Monoclinic Ru6PtNiSi4 from first principles

Ru6PtNiSi4 was modelled from Ru6PdNiSi4 (Pm; itself made from Ru2Si by substitution) by replacing Pd by Pt.

Structure relaxed by PBE in the program VASP. Relaxed separately: the machine-learned potential PET-OMat-S.

Computing times, on virtual CPUs of a shared server
Method | k-points | One run
PBE (VASP) | 6×8×4 | 2.4 min on 8 CPUs
r2SCAN (VASP) | 6×8×4 | 7 min on 12 CPUs
PET-OMat-S | n/a | under 1 s on 1 CPU
One run is the wall time to compute the 12-atom cell from scratch, at fixed geometry with those k-points, plus any analysis of its bands, orbitals and charges, which differs between methods.

The density of states is a broadened average over interpolated bands, and can be 20% or more from the value at the Fermi level itself. The properties listed below are for a state with no moment on Ni.

data_Ru6PtNiSi4
_symmetry_space_group_name_H-M 'Pm'
_symmetry_Int_Tables_number 6
_cell_length_a 5.296
_cell_length_b 4.019
_cell_length_c 7.445
_cell_angle_alpha 90
_cell_angle_beta 90.7
_cell_angle_gamma 90
loop_
_atom_site_label
_atom_site_fract_x
_atom_site_fract_y
_atom_site_fract_z
Si1 0.2889 0 0.9048
Si2 0.7094 0.5 0.1038
Si3 0.8024 0 0.5944
Si4 0.2033 0.5 0.3976
Ni1 0.5244 0.5 0.795
Ru1 0.4822 0 0.2049
Ru2 0.0144 0.5 0.71
Ru3 0.9849 0 0.2892
Ru4 0.8206 0 0.9303
Ru5 0.1643 0.5 0.061
Ru6 0.6614 0.5 0.4282
Pt1 0.3438 0 0.5806

At 0 K, PET-OMat-S finds no imaginary vibration in a supercell of 48 atoms.

Method | Formation energy (eV/atom) | Volume per atom (Å³) | Bulk modulus (GPa) | Density of states within 0.4 eV of E_F (states/eV per atom)
PBE | −0.419 | 13.20 | n/a | 0.80
PET-OMat-S | −0.422 | 13.17 | 237 | n/a

It has no band gap in PBE, and the states at the Fermi level are mainly Ru d.